Ir4Rh4Zn4Al3Ge (P-42m)

Ir4Rh4Zn4Al3Ge was derived from IrRhZnAl (F-43m) by rearranging the Al and Zn atoms into a pattern of space group P-43m, then replacing 25% of the Al by In in an ordered pattern, then replacing In by Ge.

Method
The DFT code relaxed the cell in r2SCAN, with the DFT code's soft PAW datasets, plane waves to 500 eV, Gaussian smearing of 0.1 eV. A copy was also relaxed with the hybrid HSE06 and PBEsol.

Computing times, on virtual CPUs of a shared Intel Xeon server
Method | k-points | One run
r2SCAN | 5×5×5 | 3.8 min on 2 CPUs
PBEsol | 5×5×5 | 3.2 min on 1 CPU
r2SCAN+SOC | 5×5×5 | 13 min on 2 CPUs
HSE06 | 5×5×5 | 13 min on 16 CPUs
One run is the wall time to compute the 16-atom cell from scratch, at fixed geometry with those k-points, plus any analysis of its bands, orbitals and charges, which differs between methods.

HSE06 tends to make a metal's bands too wide and its moments too large, so a GGA is often nearer to measurement. The density of states is a broadened average over interpolated bands, and can be 20% or more from the value at the Fermi level itself.

Structure
The crystal is tetragonal (P-42m). Its primitive cell in POSCAR format:
Ir4Rh4Zn4Al3Ge
1.0
0 -5.9821 0
-5.9821 0 0
0 0 -5.979
Ge Al Zn Rh Ir
1 3 4 4 4
Direct
0.75 0.75 0.75
0.75 0.25 0.25
0.25 0.75 0.25
0.75 0.75 0.25
0.25 0.25 0.75
0.25 0.25 0.25
0.25 0.75 0.75
0.75 0.25 0.75
0.9982 0.9982 0.0023
0.9982 0.5018 0.4977
0.5018 0.9982 0.4977
0.5018 0.5018 0.0023
0.5058 0.5058 0.4988
0.5058 0.9942 0.0012
0.9942 0.5058 0.0012
0.9942 0.9942 0.4988

Properties
Method | Formation energy (eV/atom) | Volume per atom (Å³) | Density of states within 0.4 eV of E_F (states/eV per atom)
r2SCAN | −0.697 | 13.37 | 0.22
HSE06 | −0.836 | 13.34 | 0.19
PBEsol | −0.632 | 13.26 | 0.24

It has no band gap in r2SCAN, and the states at the Fermi level are mainly Ir d and Rh d. It has none in HSE06 either.

Stability
At 0 K, the machine-learned potential PET-OMAD-S finds no imaginary vibration at the zone centre.